Ni2Mn3O8 (Cmce)

The starting structure is that of Mn3V2O8 (Cmce), with V replaced by Ni.

Method
VASP relaxed the atoms and the lattice in PBE+U, with PBE PAW potentials (O, Mn_pv, Ni_pv), a 520 eV cutoff, Gaussian smearing of 0.05 eV, U = 3.9 eV on Mn d, U = 6.2 eV on Ni d and 5×5×3 k-points along the computed cell's own vectors. r2SCAN was run once at that geometry, with no U, from the same starting spins. The spins are collinear and spin–orbit coupling is left out, so no moment has an orbital part. An atom's moment is the part within a sphere round it, so the atoms' moments needn't add up to the cell's. In a test, such moments on V to Ni lay typically 0.2 to 0.4 μB from measured ordered moments. In a test, a search of spin orders like the one below ended with antiparallel spins for three in four known antiferromagnets, and with parallel ones for seven in eight ferromagnets.

Computing times, on virtual CPUs of a shared server
Method | k-points | Work | Runs | Total CPU time
PBE+U (VASP) | 5×5×3 | 1 cell of 26 atoms, relaxed | 12 | 14 h
r2SCAN (VASP) | 5×5×3 | 1 cell of 26 atoms, fixed geometry | 1 | 1.8 h
A total includes any relaxation, mostly from another method's geometry, and further runs for band edges, spin states, other properties or references, whose cells and meshes can differ.

A machine-learned potential finds that the relaxed structure, once disturbed, distorts and gains about 28 meV per atom or more. The PBE+U formation energy is against the pure elements, each relaxed by the same method but with no U on Mn or Ni. It includes the fitted corrections of Wang et al. (2021) that the Materials Project uses: −0.687 eV for each O, −1.668 eV for each Mn and −2.541 eV for each Ni. In a test on known compounds, such values lay typically 0.05 eV per atom from measured enthalpies, and over 0.18 in one case of ten. It doesn't show whether the crystal is stable against other compounds.

Results
Net spin moment of the 26-atom cell: PBE+U gives 10.00 μB, r2SCAN gives 10.00 μB
Formation energy: PBE+U gives −1.587 eV/atom
Volume: PBE+U gives 10.76 Å³ per atom

In PBE+U the state given has antiparallel spins that don't cancel, and a gap at the computed k-points. Its spins started with sizes of 5 μB on Mn and 1 μB on Ni. The crystal was first relaxed from a start with parallel spins, and two other patterns of signs were then tried at that geometry. The lower lay 16 meV per atom of Mn or Ni below the first state, so it was relaxed in its turn and is the one given. The first had parallel spins, with a net moment of 26.00 μB for this cell. An order that wasn't tried may lie lower. The relaxation kept the symmetry of the atoms and their starting spins. Any distortions of under 0.02 Å were then averaged out.

Structure
The crystal is orthorhombic, Cmce (No. 64), with a = 5.809 Å, b = 11.469 Å, c = 8.396 Å. These and the sites are of the conventional cell, and the computed one has 26 atoms.

Element | Site | Position | Spin moment in PBE+U (μB) | Spin moment in r2SCAN (μB)
O | 16g | 0.2330, 0.1143, 0.0252 | −0.07 | −0.04
O | 8f | 0, 0.0015, 0.2356 | −0.11 | −0.08
O | 8f | 0, 0.2273, 0.2633 | −0.08 | −0.02
Mn | 8e | 1/4, 0.1208, 1/4 | 3.08 | 2.86
Mn | 4a | 0, 0, 0 | 3.09 | 2.88
Ni | 8f | 0, 0.3585, 0.1070 | −1.80 | −1.65